Relaxed structures: Ag2GaAl6

One point defect at a time was put into Ag2GaAl6: C interstitial; Ne interstitial. The perfect cell has 27 atoms. Its lattice was held, and the atoms relaxed.

A neutral C interstitial in Ag2GaAl6 (C2/m), 27-atom cell, relaxed in r2SCAN:
{"group": "C2/m", "cell": {"a": 14.737, "b": 8.618, "c": 8.471, "beta": 123.86}, "sites": [["Ag", "4h", 0, 0.1652, 0.5], ["Ag", "8j", 0.1702, 0.3352, 0.1726], ["Al", "4i", 0.0012, 0.5, 0.8394], ["Al", "4i", 0.1691, 0, 0.5048], ["Al", "4i", 0.1691, 0, 0.8332], ["Al", "8j", 0.0003, 0.1684, 0.1685], ["Al", "8j", 0.1639, 0.3299, 0.4925], ["Al", "8j", 0.1653, 0.3295, 0.8394], ["C", "2a", 0, 0, 0], ["Ga", "2d", 0, 0.5, 0.5], ["Ga", "4i", 0.1878, 0, 0.1896]]}

A neutral C interstitial in Ag2GaAl6 (C2/m), 27-atom cell, relaxed in PBEsol:
{"group": "C2/m", "cell": {"a": 14.721, "b": 8.618, "c": 8.452, "beta": 123.79}, "sites": [["Ag", "4h", 0, 0.1648, 0.5], ["Ag", "8j", 0.1702, 0.3357, 0.1727], ["Al", "4i", 0.0012, 0.5, 0.84], ["Al", "4i", 0.1683, 0, 0.5047], ["Al", "4i", 0.1686, 0, 0.832], ["Al", "8j", 0.0002, 0.1704, 0.1681], ["Al", "8j", 0.1646, 0.3299, 0.4941], ["Al", "8j", 0.1658, 0.3295, 0.8391], ["C", "2a", 0, 0, 0], ["Ga", "2d", 0, 0.5, 0.5], ["Ga", "4i", 0.1851, 0, 0.1866]]}

A neutral Ne interstitial in Ag2GaAl6 (C2/m), 27-atom cell, relaxed in r2SCAN:
28
Lattice="-7.6449 0 -3.6496 -6.3411 -4.3092 3.7533 -6.3411 4.3092 3.7533" pbc="T T T"
Ne -7.719 -0.007 -3.551
Al -9.852 -1.417 -2.24
Al -5.175 -0.007 -2.195
Al -9.852 1.404 -2.24
Al -7.313 -1.422 -1.027
Al -11.979 -0.007 -0.97
Al -2.716 -0.007 -1.023
Al -7.313 1.409 -1.027
Al -11.809 -2.655 -0.905
Al -11.809 2.642 -0.905
Ag -9.429 -2.908 0.217
Ag -4.792 -1.411 0.233
Ga -9.415 -0.007 0.208
Ag -4.792 1.398 0.233
Ag -9.429 2.895 0.217
Ag -14.086 -1.406 0.338
Ag -14.086 1.393 0.338
Al -7.042 -2.684 1.33
Al -7.042 2.671 1.33
Al -11.625 -1.617 1.428
Al -11.625 1.604 1.428
Al -16.239 -0.007 1.5
Al -6.896 -0.007 1.481
Al -13.616 -0.007 2.734
Al -8.847 -1.634 2.782
Al -8.847 1.621 2.782
Ga -10.663 -0.007 3.016
Ga -11.601 -0.007 5.135

A neutral Ne interstitial in Ag2GaAl6 (C2/m), 27-atom cell, relaxed in PBEsol:
28
Lattice="-7.627 0 -3.6429 -6.3304 -4.3088 3.7552 -6.3304 4.3088 3.7552" pbc="T T T"
Ne -7.701 -0.007 -3.552
Al -9.82 -1.406 -2.223
Al -5.159 -0.007 -2.209
Al -9.82 1.393 -2.223
Al -7.309 -1.409 -1.028
Al -11.963 -0.007 -0.965
Al -2.701 -0.007 -1.034
Al -7.309 1.396 -1.028
Al -11.799 -2.646 -0.905
Al -11.799 2.633 -0.905
Ag -9.407 -2.909 0.211
Ag -4.775 -1.409 0.224
Ag -4.775 1.396 0.224
Ag -9.407 2.896 0.211
Ag -14.056 -1.401 0.346
Ga -9.416 -0.007 0.278
Ag -14.056 1.388 0.346
Al -7.02 -2.668 1.336
Al -7.02 2.655 1.336
Al -11.606 -1.637 1.443
Al -11.606 1.624 1.443
Al -16.206 -0.007 1.515
Al -6.868 -0.007 1.493
Al -13.589 -0.007 2.745
Al -8.832 -1.647 2.8
Al -8.832 1.634 2.8
Ga -10.641 -0.007 3.004
Ga -11.581 -0.007 5.124
